Relaxed structures: Co3Ni3Sn2

In Co3Ni3Sn2, every Sn atom was replaced by In or Pt. Each began in the structure of Co3Ni3Sn2, and the atoms and the lattice relaxed within its symmetry.

Co3Ni3Sn2 (R3m), spin-polarized, unstable to distortion according to a learned potential, relaxed in r2SCAN (VASP):
{"group": "R3m", "cell": {"a": 4.185, "c": 20.595}, "sites": [["Co", "3a", 0, 0, 0.2532], ["Co", "3a", 0, 0, 0.3742], ["Co", "3a", 0, 0, 0.6208], ["Ni", "3a", 0, 0, 0.1272], ["Ni", "3a", 0, 0, 0.7486], ["Ni", "3a", 0, 0, 0.8763], ["Sn", "3a", 0, 0, 0.0025], ["Sn", "3a", 0, 0, 0.4972]]}

Co3Ni3Sn2 (R3m), spin-polarized, unstable to distortion according to a learned potential, relaxed in PBEsol (VASP):
{"group": "R3m", "cell": {"a": 4.136, "c": 20.304}, "sites": [["Co", "3a", 0, 0, 0.2521], ["Co", "3a", 0, 0, 0.3722], ["Co", "3a", 0, 0, 0.6231], ["Ni", "3a", 0, 0, 0.1261], ["Ni", "3a", 0, 0, 0.7502], ["Ni", "3a", 0, 0, 0.8765], ["Sn", "3a", 0, 0, 0.0015], ["Sn", "3a", 0, 0, 0.4982]]}

Co3Ni3Sn2 (R3m), spin-polarized, unstable to distortion according to a learned potential, relaxed in BEEF-vdW (VASP):
{"group": "R3m", "cell": {"a": 4.224, "c": 20.702}, "sites": [["Co", "3a", 0, 0, 0.253], ["Co", "3a", 0, 0, 0.3718], ["Co", "3a", 0, 0, 0.6225], ["Ni", "3a", 0, 0, 0.1267], ["Ni", "3a", 0, 0, 0.7499], ["Ni", "3a", 0, 0, 0.8765], ["Sn", "3a", 0, 0, 0.0017], ["Sn", "3a", 0, 0, 0.4979]]}

Co3Ni3In2 (R3m), spin-polarized, unstable to distortion according to a learned potential, relaxed in PBEsol (VASP):
{"group": "R3m", "cell": {"a": 4.145, "c": 20.329}, "sites": [["Co", "3a", 0, 0, 0.3771], ["Co", "3a", 0, 0, 0.6271], ["Co", "3a", 0, 0, 0.7462], ["In", "3a", 0, 0, 0.5019], ["In", "3a", 0, 0, 0.9986], ["Ni", "3a", 0, 0, 0.1243], ["Ni", "3a", 0, 0, 0.251], ["Ni", "3a", 0, 0, 0.8738]]}

Co3Ni3In2 (R3m), spin-polarized, unstable to distortion according to a learned potential, relaxed in BEEF-vdW (VASP):
{"group": "R3m", "cell": {"a": 4.242, "c": 20.76}, "sites": [["Co", "3a", 0, 0, 0.3778], ["Co", "3a", 0, 0, 0.6274], ["Co", "3a", 0, 0, 0.7454], ["In", "3a", 0, 0, 0.5024], ["In", "3a", 0, 0, 0.9983], ["Ni", "3a", 0, 0, 0.1241], ["Ni", "3a", 0, 0, 0.2513], ["Ni", "3a", 0, 0, 0.8733]]}

Co3Ni3Pt2 (R3m), spin-polarized, unstable to distortion according to a learned potential, relaxed in r2SCAN (VASP):
{"group": "R3m", "cell": {"a": 4.106, "c": 20.218}, "sites": [["Co", "3a", 0, 0, 0.3764], ["Co", "3a", 0, 0, 0.6224], ["Co", "3a", 0, 0, 0.7511], ["Ni", "3a", 0, 0, 0.125], ["Ni", "3a", 0, 0, 0.2505], ["Ni", "3a", 0, 0, 0.8753], ["Pt", "3a", 0, 0, 0.4995], ["Pt", "3a", 0, 0, 0.9998]]}

Co3Ni3Pt2 (R3m), spin-polarized, unstable to distortion according to a learned potential, relaxed in PBEsol (VASP):
{"group": "R3m", "cell": {"a": 4.063, "c": 19.912}, "sites": [["Co", "3a", 0, 0, 0.2498], ["Co", "3a", 0, 0, 0.3752], ["Co", "3a", 0, 0, 0.6257], ["Ni", "3a", 0, 0, 0.1238], ["Ni", "3a", 0, 0, 0.7511], ["Ni", "3a", 0, 0, 0.8749], ["Pt", "3a", 0, 0, 0.5004], ["Pt", "3a", 0, 0, 0.9991]]}

Co3Ni3Pt2 (R3m), spin-polarized, unstable to distortion according to a learned potential, relaxed in BEEF-vdW (VASP):
{"group": "R3m", "cell": {"a": 4.147, "c": 20.332}, "sites": [["Co", "3a", 0, 0, 0.3749], ["Co", "3a", 0, 0, 0.6247], ["Co", "3a", 0, 0, 0.7501], ["Ni", "3a", 0, 0, 0.1248], ["Ni", "3a", 0, 0, 0.2494], ["Ni", "3a", 0, 0, 0.8759], ["Pt", "3a", 0, 0, 0.0006], ["Pt", "3a", 0, 0, 0.4997]]}
